Relaxed structures: C14H4S12

Hydrostatic pressure was applied to C14H4S12. The atoms and the lattice relaxed at each pressure.

C14H4S12 (P-1), relaxed in r2SCAN+rVV10 (our DFT code):
{"group": "P-1", "cell": {"a": 6.147, "b": 6.372, "c": 12.146, "alpha": 97.64, "beta": 103.76, "gamma": 97.58}, "sites": [["C", "2i", 0.0016, 0.0954, 0.9819], ["C", "2i", 0.2281, 0.4937, 0.4726], ["C", "2i", 0.2321, 0.3056, 0.5082], ["C", "2i", 0.2626, 0.9016, 0.8839], ["C", "2i", 0.3162, 0.3268, 0.2765], ["C", "2i", 0.3205, 0.1359, 0.3123], ["C", "2i", 0.4013, 0.848, 0.8173], ["H", "2i", 0.2618, 0.6443, 0.5321], ["H", "2i", 0.2703, 0.2938, 0.5988], ["S", "2i", 0.1594, 0.7267, 0.968], ["S", "2i", 0.1664, 0.1509, 0.8878], ["S", "2i", 0.1685, 0.5196, 0.3264], ["S", "2i", 0.1812, 0.0589, 0.4142], ["S", "2i", 0.4881, 0.0197, 0.7281], ["S", "2i", 0.4961, 0.5995, 0.8057]]}

C14H4S12 (P-1), at 2 GPa, relaxed in HSE06+D3 (VASP):
{"group": "P-1", "cell": {"a": 6.009, "b": 6.2, "c": 11.74, "alpha": 79.5, "beta": 79.46, "gamma": 82.21}, "sites": [["C", "2i", 0.0196, 0.9015, 0.9822], ["C", "2i", 0.0455, 0.8571, 0.3088], ["C", "2i", 0.0794, 0.6604, 0.2727], ["C", "2i", 0.2361, 0.4909, 0.5512], ["C", "2i", 0.2725, 0.2966, 0.5157], ["C", "2i", 0.3638, 0.1018, 0.8839], ["C", "2i", 0.4476, 0.8362, 0.1895], ["H", "2i", 0.2805, 0.6395, 0.4917], ["H", "2i", 0.3474, 0.2821, 0.4258], ["S", "2i", 0.1147, 0.5337, 0.6926], ["S", "2i", 0.1906, 0.2748, 0.9739], ["S", "2i", 0.2002, 0.0495, 0.6028], ["S", "2i", 0.2763, 0.8401, 0.8952], ["S", "2i", 0.2795, 0.0074, 0.2812], ["S", "2i", 0.3512, 0.5784, 0.204]]}

C14H4S12 (P-1), at 2 GPa, relaxed in r2SCAN+rVV10 (our DFT code):
{"group": "P-1", "cell": {"a": 5.945, "b": 6.163, "c": 11.577, "alpha": 78.66, "beta": 80.85, "gamma": 81.29}, "sites": [["C", "2i", 0.0201, 0.9003, 0.9825], ["C", "2i", 0.0394, 0.8609, 0.3088], ["C", "2i", 0.0746, 0.6622, 0.2729], ["C", "2i", 0.2386, 0.4938, 0.5489], ["C", "2i", 0.2768, 0.2978, 0.5135], ["C", "2i", 0.3658, 0.1011, 0.884], ["C", "2i", 0.4454, 0.8369, 0.1898], ["H", "2i", 0.2826, 0.6445, 0.4891], ["H", "2i", 0.3522, 0.2844, 0.4231], ["S", "2i", 0.117, 0.5362, 0.6915], ["S", "2i", 0.1901, 0.2778, 0.9737], ["S", "2i", 0.2058, 0.0454, 0.6008], ["S", "2i", 0.2759, 0.0113, 0.2815], ["S", "2i", 0.2786, 0.8364, 0.8959], ["S", "2i", 0.3491, 0.5766, 0.2048]]}

C14H4S12 (P-1), at 4 GPa, relaxed in HSE06+D3 (VASP):
{"group": "P-1", "cell": {"a": 5.869, "b": 6.049, "c": 11.391, "alpha": 78.98, "beta": 81.86, "gamma": 81.29}, "sites": [["C", "2i", 0.0204, 0.8986, 0.9825], ["C", "2i", 0.0451, 0.8595, 0.3093], ["C", "2i", 0.0805, 0.6572, 0.2736], ["C", "2i", 0.2397, 0.4936, 0.5526], ["C", "2i", 0.2783, 0.2937, 0.5175], ["C", "2i", 0.3633, 0.1025, 0.8839], ["C", "2i", 0.4501, 0.834, 0.1913], ["H", "2i", 0.2885, 0.6444, 0.4924], ["H", "2i", 0.3592, 0.2791, 0.4273], ["S", "2i", 0.1116, 0.5424, 0.6932], ["S", "2i", 0.1907, 0.2802, 0.9747], ["S", "2i", 0.2013, 0.0411, 0.603], ["S", "2i", 0.2797, 0.8333, 0.8975], ["S", "2i", 0.2816, 0.011, 0.2829], ["S", "2i", 0.3552, 0.5702, 0.2071]]}

C14H4S12 (P-1), at 4 GPa, relaxed in rVV10 (our DFT code):
{"group": "P-1", "cell": {"a": 5.895, "b": 6.058, "c": 11.377, "alpha": 78.73, "beta": 82.31, "gamma": 80.91}, "sites": [["C", "2i", 0.0209, 0.898, 0.9823], ["C", "2i", 0.0379, 0.8599, 0.3094], ["C", "2i", 0.0732, 0.6567, 0.273], ["C", "2i", 0.2427, 0.4996, 0.5488], ["C", "2i", 0.2822, 0.2987, 0.5132], ["C", "2i", 0.3671, 0.103, 0.8845], ["C", "2i", 0.4467, 0.8335, 0.1909], ["H", "2i", 0.2869, 0.6533, 0.4886], ["H", "2i", 0.3594, 0.2845, 0.422], ["S", "2i", 0.1186, 0.5464, 0.6925], ["S", "2i", 0.1912, 0.2835, 0.9763], ["S", "2i", 0.2083, 0.0411, 0.6], ["S", "2i", 0.2767, 0.0126, 0.2841], ["S", "2i", 0.2828, 0.8305, 0.8973], ["S", "2i", 0.3504, 0.567, 0.2055]]}

C14H4S12 (P-1), at 4 GPa, relaxed in r2SCAN+rVV10 (our DFT code):
{"group": "P-1", "cell": {"a": 5.838, "b": 6.046, "c": 11.281, "alpha": 78.43, "beta": 82.95, "gamma": 80.67}, "sites": [["C", "2i", 0.0211, 0.8979, 0.9828], ["C", "2i", 0.0421, 0.8612, 0.3089], ["C", "2i", 0.079, 0.6576, 0.2737], ["C", "2i", 0.2412, 0.4958, 0.5516], ["C", "2i", 0.282, 0.2948, 0.5169], ["C", "2i", 0.3641, 0.1022, 0.8839], ["C", "2i", 0.4503, 0.8341, 0.192], ["H", "2i", 0.2901, 0.6472, 0.4911], ["H", "2i", 0.3647, 0.28, 0.4269], ["S", "2i", 0.1097, 0.5458, 0.6925], ["S", "2i", 0.1899, 0.2821, 0.9744], ["S", "2i", 0.2043, 0.0394, 0.6021], ["S", "2i", 0.28, 0.0132, 0.2834], ["S", "2i", 0.2819, 0.8308, 0.8986], ["S", "2i", 0.3566, 0.5683, 0.2084]]}

C14H4S12 (P-1), at 6 GPa, relaxed in r2SCAN+rVV10 (our DFT code):
{"group": "P-1", "cell": {"a": 5.769, "b": 5.961, "c": 11.078, "alpha": 78.18, "beta": 84.19, "gamma": 80.11}, "sites": [["C", "2i", 0.0219, 0.8962, 0.983], ["C", "2i", 0.042, 0.8624, 0.3094], ["C", "2i", 0.0804, 0.6554, 0.2745], ["C", "2i", 0.2435, 0.4967, 0.5523], ["C", "2i", 0.2863, 0.2922, 0.5181], ["C", "2i", 0.3635, 0.1026, 0.8837], ["C", "2i", 0.4523, 0.8326, 0.1933], ["H", "2i", 0.2953, 0.6489, 0.4915], ["H", "2i", 0.3732, 0.2764, 0.4282], ["S", "2i", 0.1065, 0.5512, 0.6921], ["S", "2i", 0.1893, 0.2852, 0.9749], ["S", "2i", 0.2046, 0.0346, 0.6018], ["S", "2i", 0.2809, 0.0155, 0.2843], ["S", "2i", 0.2843, 0.8268, 0.8998], ["S", "2i", 0.3601, 0.5634, 0.2102]]}
